Relaxed structures: Sr2AlTaO6

In Sr2AlTaO6, every Al atom was replaced by Sc or Bi. Each began in the structure of Sr2AlTaO6, and the atoms and the lattice relaxed within its symmetry.

Sr2AlTaO6 (P4/mmm), unstable to distortion according to a learned potential, relaxed in PBEsol (GPAW):
{"group": "P4/mmm", "cell": {"a": 3.927, "c": 7.809}, "sites": [["Al", "1d", 0.5, 0.5, 0.5], ["O", "2e", 0, 0.5, 0.5], ["O", "2f", 0, 0.5, 0], ["O", "2h", 0.5, 0.5, 0.251], ["Sr", "2g", 0, 0, 0.284], ["Ta", "1c", 0.5, 0.5, 0]]}

Sr2BiTaO6 (P4/mmm), unstable to distortion according to a learned potential, relaxed in PBEsol (GPAW):
{"group": "P4/mmm", "cell": {"a": 4.225, "c": 8.463}, "sites": [["Bi", "1d", 0.5, 0.5, 0.5], ["O", "2e", 0, 0.5, 0.5], ["O", "2f", 0, 0.5, 0], ["O", "2h", 0.5, 0.5, 0.227], ["Sr", "2g", 0, 0, 0.2535], ["Ta", "1c", 0.5, 0.5, 0]]}

Sr2ScTaO6 (P4/mmm), held on the lattice of Sr2AlTaO6, relaxed in PBEsol (GPAW):
{"group": "P4/mmm", "cell": {"a": 3.927, "c": 7.809}, "sites": [["O", "2e", 0, 0.5, 0.5], ["O", "2f", 0, 0.5, 0], ["O", "2h", 0.5, 0.5, 0.2427], ["Sc", "1d", 0.5, 0.5, 0.5], ["Sr", "2g", 0, 0, 0.2782], ["Ta", "1c", 0.5, 0.5, 0]]}
